Relaxed structures: Pb3S2Se

A uniaxial stress strained Pb3S2Se along [100]. Positive strain is tensile. Indices refer to the conventional cell of the ordered crystal (Immm). On the cubic axes of the simpler crystal in which S and Se aren't told apart, [100] is of the type <110>. The atoms and the rest of the lattice relaxed, so that the only stress is the imposed one.

Pb3S2Se (Immm), -1.5% uniaxial strain along [100], relaxed in PBEsol:
{"group": "Immm", "cell": {"a": 4.155, "b": 5.981, "c": 12.78}, "sites": [["Pb", "2a", 0, 0, 0], ["Pb", "4i", 0, 0, 0.3272], ["S", "4j", 0, 0.5, 0.335], ["Se", "2d", 0, 0.5, 0]]}

Pb3S2Se (Immm), -0.75% uniaxial strain along [100], relaxed in PBEsol:
{"group": "Immm", "cell": {"a": 4.186, "b": 5.98, "c": 12.721}, "sites": [["Pb", "2a", 0, 0, 0], ["Pb", "4i", 0, 0, 0.3272], ["S", "4j", 0, 0.5, 0.335], ["Se", "2d", 0, 0.5, 0]]}

Pb3S2Se (Immm), +0.75% uniaxial strain along [100], relaxed in PBEsol:
{"group": "Immm", "cell": {"a": 4.25, "b": 5.976, "c": 12.606}, "sites": [["Pb", "2a", 0, 0, 0], ["Pb", "4i", 0, 0, 0.3272], ["S", "4j", 0, 0.5, 0.335], ["Se", "2d", 0, 0.5, 0]]}

Pb3S2Se (Immm), +1.5% uniaxial strain along [100], relaxed in PBEsol:
{"group": "Immm", "cell": {"a": 4.281, "b": 5.974, "c": 12.55}, "sites": [["Pb", "2a", 0, 0, 0], ["Pb", "4i", 0, 0, 0.3271], ["S", "4j", 0, 0.5, 0.335], ["Se", "2d", 0, 0.5, 0]]}

Pb3S2Se (Immm), +1.5% uniaxial strain along [100], other dimensions held, relaxed in PBEsol:
{"group": "Immm", "cell": {"a": 4.281, "b": 5.978, "c": 12.663}, "sites": [["Pb", "2a", 0, 0, 0], ["Pb", "4i", 0, 0, 0.3272], ["S", "4j", 0, 0.5, 0.3349], ["Se", "2d", 0, 0.5, 0]]}
